Relaxed structures: Ga2SSe2

In Ga2SSe2, one Ga atom in 12 was replaced by Al, Si or Ge. All runs used one cell of 30 atoms, in which the atoms and the lattice relaxed.

Al substituting for Ga in Ga2SSe2 (I41md), 1 in 12, relaxed in r2SCAN:
30
Lattice="-7.0122 0 0 0 -7.0039 0.0022 -3.5061 3.4965 16.89" pbc="T T T"
Ga -7.012 -1.649 0.016
S -3.506 -3.488 1.553
Se -7.012 -5.274 2.393
Se -7.012 -1.707 2.435
Ga -5.349 -3.496 2.811
Ga -1.664 -3.496 2.811
S -3.506 -0.014 4.365
Se -5.29 -3.514 5.228
Se -1.722 -3.514 5.228
Ga -3.506 -5.176 5.624
Ga -3.506 -1.852 5.628
S -7.012 -0.01 7.184
Se -3.506 -5.23 8.042
Se -3.506 -1.792 8.046
Ga -5.17 -0.008 8.442
Ga -1.843 -0.008 8.442
S -7.012 -3.507 9.999
Se -8.797 -0.005 10.86
Se -5.228 -0.005 10.86
Ga -7.012 -1.666 11.258
Ga -7.012 1.656 11.257
S -3.506 -3.501 12.816
Se -7.012 -1.724 13.676
Se -7.012 1.714 13.676
Ga -8.676 -3.507 14.074
Ga -5.348 -3.507 14.074
S -3.506 -0.004 15.664
Se -8.737 -3.492 16.494
Se -5.287 -3.492 16.494
Al -3.506 -1.854 16.88

Al substituting for Ga in Ga2SSe2 (I41md), 1 in 12, relaxed in PBEsol:
30
Lattice="-6.9663 0 0 0 -6.9565 0.0038 -3.4831 3.469 16.8153" pbc="T T T"
Ga -6.966 -1.637 0.019
S -3.483 -3.471 1.523
Se -6.966 -5.264 2.396
Se -6.966 -1.68 2.437
Ga -5.312 -3.477 2.798
Ga -1.655 -3.477 2.798
S -3.483 -0.019 4.323
Se -5.276 -3.494 5.216
Se -1.691 -3.494 5.216
Ga -3.483 -5.147 5.6
Ga -3.483 -1.843 5.604
S -6.966 -0.01 7.131
Se -3.483 -5.177 8.018
Se -3.483 -1.802 8.022
Ga -5.137 -0.01 8.405
Ga -1.829 -0.01 8.405
S -6.966 -3.482 9.934
Se -8.759 -0.005 10.824
Se -5.173 -0.005 10.824
Ga -6.966 -1.656 11.212
Ga -6.966 1.647 11.207
S -3.483 -3.472 12.741
Se -6.966 -1.692 13.63
Se -6.966 1.683 13.624
Ga -8.621 -3.483 14.015
Ga -5.312 -3.483 14.015
S -3.483 -0.003 15.569
Se -8.657 -3.473 16.435
Se -5.275 -3.473 16.435
Al -3.483 -1.842 16.805

Al substituting for Ga in Ga2SSe2 (I41md), 1 in 12, relaxed in r2SCAN+rVV10:
30
Lattice="-6.9699 0 0 0 -6.9619 0.0019 -3.485 3.4762 16.6722" pbc="T T T"
Ga -6.97 -1.637 0.016
S -3.485 -3.463 1.499
Se -6.97 -5.253 2.381
Se -6.97 -1.683 2.426
Ga -5.315 -3.473 2.773
Ga -1.655 -3.473 2.773
S -3.485 -0.015 4.274
Se -5.27 -3.493 5.182
Se -1.7 -3.493 5.182
Ga -3.485 -5.147 5.548
Ga -3.485 -1.84 5.554
S -6.97 -0.01 7.056
Se -3.485 -5.187 7.959
Se -3.485 -1.793 7.963
Ga -5.14 -0.008 8.33
Ga -1.83 -0.008 8.33
S -6.97 -3.488 9.834
Se -8.755 -0.006 10.74
Se -5.184 -0.006 10.74
Ga -6.97 -1.659 11.109
Ga -6.97 1.647 11.109
S -3.485 -3.482 12.614
Se -6.97 -1.704 13.518
Se -6.97 1.691 13.52
Ga -8.625 -3.488 13.889
Ga -5.315 -3.488 13.889
S -3.485 0.002 15.426
Se -8.672 -3.469 16.301
Se -5.267 -3.469 16.301
Al -3.485 -1.837 16.657

Si substituting for Ga in Ga2SSe2 (I41md), 1 in 12, relaxed in r2SCAN:
30
Lattice="-6.9984 0 0 0 -7.0999 0.0745 -3.4992 3.3645 16.6782" pbc="T T T"
S -3.499 -3.54 1.501
Se -6.998 -5.386 2.352
Se -6.998 -1.8 2.426
Ga -5.331 -3.549 2.769
Ga -1.668 -3.549 2.769
S -3.499 -0.155 4.302
Se -5.275 -3.684 5.181
Se -1.724 -3.684 5.181
Ga -3.499 -5.366 5.579
Ga -3.499 -1.996 5.577
S -6.998 -0.11 7.088
Se -3.499 -5.404 8.003
Se -3.499 -1.891 7.991
Ga -5.158 -0.089 8.349
Ga -1.84 -0.089 8.349
S -6.998 -3.623 9.962
Se -8.773 -0.061 10.767
Se -5.224 -0.061 10.767
Ga -6.998 1.626 11.147
Ga -6.998 -1.743 11.178
S -3.499 -3.695 12.778
Se -6.998 -1.775 13.599
Se -6.998 1.728 13.568
Ga -8.648 -3.562 14.015
Ga -5.349 -3.562 14.015
S -3.499 -0.579 15.486
Se -8.664 -3.607 16.446
Se -5.332 -3.607 16.446
Ga -3.499 1.579 16.577
Si -3.499 -2.225 16.726

Si substituting for Ga in Ga2SSe2 (I41md), 1 in 12, relaxed in PBEsol:
30
Lattice="-6.9475 0 0 0 -7.0467 0.0723 -3.4738 3.3436 16.6002" pbc="T T T"
S -3.474 -3.523 1.46
Se -6.948 -5.351 2.349
Se -6.948 -1.746 2.431
Ga -5.288 -3.511 2.752
Ga -1.659 -3.511 2.752
S -3.474 -0.164 4.254
Se -5.257 -3.659 5.162
Se -1.69 -3.659 5.162
Ga -3.474 -5.334 5.545
Ga -3.474 -1.984 5.553
S -6.948 -0.116 7.028
Se -3.474 -5.345 7.968
Se -3.474 -1.901 7.966
Ga -5.123 -0.091 8.308
Ga -1.825 -0.091 8.308
S -6.948 -3.588 9.896
Se -8.731 -0.054 10.727
Se -5.164 -0.054 10.727
Ga -6.948 -1.724 11.133
Ga -6.948 1.62 11.094
S -3.474 -3.66 12.692
Se -6.948 1.689 13.515
Se -6.948 -1.735 13.557
Ga -8.584 -3.536 13.944
Ga -5.311 -3.536 13.944
S -3.474 -0.545 15.404
Se -8.588 -3.591 16.376
Se -5.307 -3.591 16.376
Ga -3.474 1.58 16.515
Si -3.474 -2.201 16.647

Si substituting for Ga in Ga2SSe2 (I41md), 1 in 12, relaxed in r2SCAN+rVV10:
30
Lattice="-6.9606 0 0 0 -7.0454 0.0619 -3.4803 3.3657 16.4307" pbc="T T T"
Si 0 -5.569 0.051
S -3.48 -3.524 1.422
Se -6.961 -5.354 2.349
Se -6.961 -1.773 2.358
Ga -5.299 -3.517 2.705
Ga -1.661 -3.517 2.705
S -3.48 -0.12 4.189
Se -5.258 -3.625 5.11
Se -1.703 -3.625 5.11
Ga -3.48 -5.296 5.48
Ga -3.48 -1.949 5.478
S -6.961 -0.083 6.942
Se -3.48 -5.323 7.894
Se -3.48 -1.865 7.884
Ga -5.132 -0.064 8.22
Ga -1.829 -0.064 8.22
S -6.961 -3.576 9.769
Se -8.737 -0.042 10.629
Se -5.184 -0.042 10.629
Ga -6.961 -1.714 11.008
Ga -6.961 1.634 10.985
S -3.48 -3.672 12.56
Se -6.961 -1.73 13.42
Se -6.961 1.721 13.396
Ga -8.602 -3.516 13.814
Ga -5.319 -3.516 13.814
S -3.48 -0.588 15.202
Se -8.593 -3.578 16.238
Se -5.328 -3.578 16.238
Ga -3.48 1.582 16.279

Ge substituting for Ga in Ga2SSe2 (I41md), 1 in 12, spin-polarized, relaxed in r2SCAN:
30
Lattice="-7.0138 0 0 0 -7.0695 -0.0149 -3.5069 3.5704 16.851" pbc="T T T"
Ga -7.014 -1.526 0.051
S -3.507 -3.456 1.523
Se -7.014 -5.246 2.322
Se -7.014 -1.675 2.464
Ga -5.347 -3.474 2.783
Ga -1.667 -3.474 2.783
S -3.507 -0.029 4.356
Se -5.286 -3.558 5.197
Se -1.728 -3.558 5.197
Ga -3.507 -5.237 5.579
Ga -3.507 -1.882 5.61
S -7.014 -0.023 7.153
Se -3.507 -5.301 7.998
Se -3.507 -1.81 8.026
Ga -5.171 -0.019 8.412
Ga -1.843 -0.019 8.412
S -7.014 -3.556 9.97
Se -8.792 -0.02 10.829
Se -5.235 -0.02 10.829
Ga -7.014 -1.701 11.218
Ga -7.014 1.658 11.233
S -3.507 -3.489 12.847
Se -7.014 -1.772 13.631
Se -7.014 1.707 13.656
Ga -8.656 -3.57 14.069
Ga -5.372 -3.57 14.069
S -3.507 0.286 15.551
Se -8.628 -3.5 16.489
Se -5.4 -3.5 16.489
Ge -3.507 -1.728 16.681

Ge substituting for Ga in Ga2SSe2 (I41md), 1 in 12, spin-polarized, relaxed in PBEsol:
30
Lattice="-6.966 0 0 0 -7.0153 -0.0108 -3.483 3.5335 16.7535" pbc="T T T"
Ga -6.966 -1.478 0.077
S -3.483 -3.386 1.481
Se -6.966 -5.206 2.283
Se -6.966 -1.622 2.489
Ga -5.308 -3.433 2.76
Ga -1.658 -3.433 2.76
S -3.483 -0.059 4.3
Se -5.27 -3.556 5.173
Se -1.696 -3.556 5.173
Ga -3.483 -5.224 5.54
Ga -3.483 -1.892 5.579
S -6.966 -0.04 7.087
Se -3.483 -5.257 7.96
Se -3.483 -1.835 7.994
Ga -5.137 -0.035 8.363
Ga -1.829 -0.035 8.363
S -6.966 -3.556 9.894
Se -8.753 -0.041 10.78
Se -5.179 -0.041 10.78
Ga -6.966 -1.712 11.152
Ga -6.966 1.625 11.179
S -3.483 -3.46 12.771
Se -6.966 -1.756 13.565
Se -6.966 1.651 13.606
Ga -8.595 -3.561 14.004
Ga -5.337 -3.561 14.004
S -3.483 0.324 15.445
Se -8.539 -3.447 16.423
Se -5.393 -3.447 16.423
Ge -3.483 -1.703 16.552

Ge substituting for Ga in Ga2SSe2 (I41md), 1 in 12, spin-polarized, relaxed in r2SCAN+rVV10:
30
Lattice="-6.9739 0 0 0 -7.0271 -0.003 -3.487 3.5212 16.5777" pbc="T T T"
Ga -6.974 -1.486 0.077
S -3.487 -3.412 1.452
Se -6.974 -5.212 2.258
Se -6.974 -1.643 2.48
Ga -5.315 -3.448 2.728
Ga -1.659 -3.448 2.728
S -3.487 -0.072 4.24
Se -5.267 -3.575 5.132
Se -1.707 -3.575 5.132
Ga -3.487 -5.245 5.483
Ga -3.487 -1.908 5.519
S -6.974 -0.054 7
Se -3.487 -5.287 7.894
Se -3.487 -1.84 7.925
Ga -5.143 -0.046 8.275
Ga -1.831 -0.046 8.275
S -6.974 -3.559 9.785
Se -8.753 -0.042 10.683
Se -5.195 -0.042 10.683
Ga -6.974 -1.714 11.046
Ga -6.974 1.628 11.056
S -3.487 -3.472 12.631
Se -6.974 -1.773 13.45
Se -6.974 1.661 13.472
Ga -8.606 -3.574 13.866
Ga -5.342 -3.574 13.866
S -3.487 0.311 15.263
Se -8.565 -3.478 16.278
Se -5.383 -3.478 16.278
Ge -3.487 -1.721 16.364
